Relaxed structures: Hg3S2Se

The S and Se atoms of Hg3S2Se were arranged in different patterns on the sites that they share. All patterns used one cell of 12 atoms with 6 of these sites, and the atoms and the lattice relaxed.

Hg3S2Se (P-4m2), P-4m2 order with 22% unlike pairs, relaxed in r2SCAN (VASP):
{"group": "P-4m2", "cell": {"a": 4.263, "c": 18.035}, "sites": [["Hg", "1a", 0, 0, 0], ["Hg", "1c", 0.5, 0.5, 0.5], ["Hg", "2e", 0, 0, 0.3393], ["Hg", "2f", 0.5, 0.5, 0.1782], ["S", "2g", 0, 0.5, 0.2587], ["S", "2g", 0, 0.5, 0.5804], ["Se", "2g", 0, 0.5, 0.911]]}

Hg3S2Se (P-4m2), P-4m2 order with 22% unlike pairs, relaxed in PBEsol (Quantum ESPRESSO):
{"group": "P-4m2", "cell": {"a": 4.224, "c": 17.874}, "sites": [["Hg", "1a", 0, 0, 0], ["Hg", "1c", 0.5, 0.5, 0.5], ["Hg", "2e", 0, 0, 0.3394], ["Hg", "2f", 0.5, 0.5, 0.1784], ["S", "2g", 0, 0.5, 0.2588], ["S", "2g", 0, 0.5, 0.5804], ["Se", "2g", 0, 0.5, 0.9109]]}

Hg3S2Se (P-4m2), P-4m2 order with 22% unlike pairs, relaxed in SG4 (VASP):
{"group": "P-4m2", "cell": {"a": 4.226, "c": 17.888}, "sites": [["Hg", "1a", 0, 0, 0], ["Hg", "1c", 0.5, 0.5, 0.5], ["Hg", "2e", 0, 0, 0.3394], ["Hg", "2f", 0.5, 0.5, 0.1785], ["S", "2g", 0, 0.5, 0.2588], ["S", "2g", 0, 0.5, 0.5803], ["Se", "2g", 0, 0.5, 0.9109]]}

Hg3S2Se (I-4m2), relaxed in r2SCAN (VASP):
{"group": "I-4m2", "cell": {"a": 4.261, "c": 18.05}, "sites": [["Hg", "2a", 0, 0, 0], ["Hg", "4e", 0, 0, 0.3389], ["S", "4f", 0, 0.5, 0.5805], ["Se", "2c", 0, 0.5, 0.25]]}

Hg3S2Se (I-4m2), relaxed in SG4 (VASP):
{"group": "I-4m2", "cell": {"a": 4.225, "c": 17.904}, "sites": [["Hg", "2a", 0, 0, 0], ["Hg", "4e", 0, 0, 0.3391], ["S", "4f", 0, 0.5, 0.5804], ["Se", "2c", 0, 0.5, 0.25]]}

Hg3S2Se (P-4m2), P-4m2 order with 44% unlike pairs, relaxed in r2SCAN (VASP):
{"group": "P-4m2", "cell": {"a": 4.261, "c": 18.052}, "sites": [["Hg", "2g", 0, 0.5, 0.0803], ["Hg", "2g", 0, 0.5, 0.4192], ["Hg", "2g", 0, 0.5, 0.7586], ["S", "1a", 0, 0, 0], ["S", "1c", 0.5, 0.5, 0.5], ["S", "2f", 0.5, 0.5, 0.1608], ["Se", "2e", 0, 0, 0.3303]]}

Hg3S2Se (P-4m2), P-4m2 order with 44% unlike pairs, relaxed in PBEsol (Quantum ESPRESSO):
{"group": "P-4m2", "cell": {"a": 4.222, "c": 17.889}, "sites": [["Hg", "2g", 0, 0.5, 0.0803], ["Hg", "2g", 0, 0.5, 0.4194], ["Hg", "2g", 0, 0.5, 0.7588], ["S", "1a", 0, 0, 0], ["S", "1c", 0.5, 0.5, 0.5], ["S", "2f", 0.5, 0.5, 0.1608], ["Se", "2e", 0, 0, 0.3303]]}

Hg3S2Se (P-4m2), P-4m2 order with 44% unlike pairs, relaxed in SG4 (VASP):
{"group": "P-4m2", "cell": {"a": 4.225, "c": 17.903}, "sites": [["Hg", "2g", 0, 0.5, 0.0803], ["Hg", "2g", 0, 0.5, 0.4194], ["Hg", "2g", 0, 0.5, 0.7588], ["S", "1a", 0, 0, 0], ["S", "1c", 0.5, 0.5, 0.5], ["S", "2f", 0.5, 0.5, 0.1608], ["Se", "2e", 0, 0, 0.3303]]}
